Crystal record: AgAu3S8 (Amm2)

This crystal was built from AgCu3O8 (Amm2; itself made from CuO2 by substitution) by replacing Cu by Au, then replacing O by S.

How was it computed?
The geometry is from rev-vdW-DF2 (VASP, 520 eV cutoff) under symmetry constraints.

Computing times, on virtual CPUs of a shared server
Method | k-points | One run
rev-vdW-DF2 (VASP) | 3×9×9 | 2.9 min on 12 CPUs
TPSS (VASP) | 3×9×9 | 3.9 min on 12 CPUs
One run is the wall time to compute the 12-atom cell from scratch, at fixed geometry with those k-points, plus any analysis of its bands, orbitals and charges, which differs between methods.

A machine-learned potential finds that this structure, once disturbed, distorts and gains at least 59 meV per atom. The density of states is a broadened average over interpolated bands, and can be 20% or more from the value at the Fermi level itself. The formation energy's elemental references include the S8 molecule.

Where are the atoms?
The crystal is orthorhombic (Amm2). Its primitive cell in POSCAR format:
AgAu3S8
1.0
11.832 0 0
0 1.783 5.826
0 -1.783 5.826
S Au Ag
8 3 1
Direct
0.5 0.5296 0.5296
0.2045 0.4655 0.4655
0.5 0.9214 0.9214
0.3004 0.2097 0.2097
0 0.4589 0.4589
0.7955 0.4655 0.4655
0 0.7413 0.7413
0.6996 0.2097 0.2097
0.5 0.2221 0.2221
0.2468 0.8362 0.8362
0.7532 0.8362 0.8362
0 0.1038 0.1038

What does the calculation predict?
Property | rev-vdW-DF2
Formation energy (eV/atom) | 0.036
Volume per atom (Å³) | 20.49
Density of states within 0.4 eV of E_F (states/eV per atom) | 0.32

It has no band gap in rev-vdW-DF2, and the states at the Fermi level are mainly S p.

What is known of its stability?
In rev-vdW-DF2 it is unstable against its elements.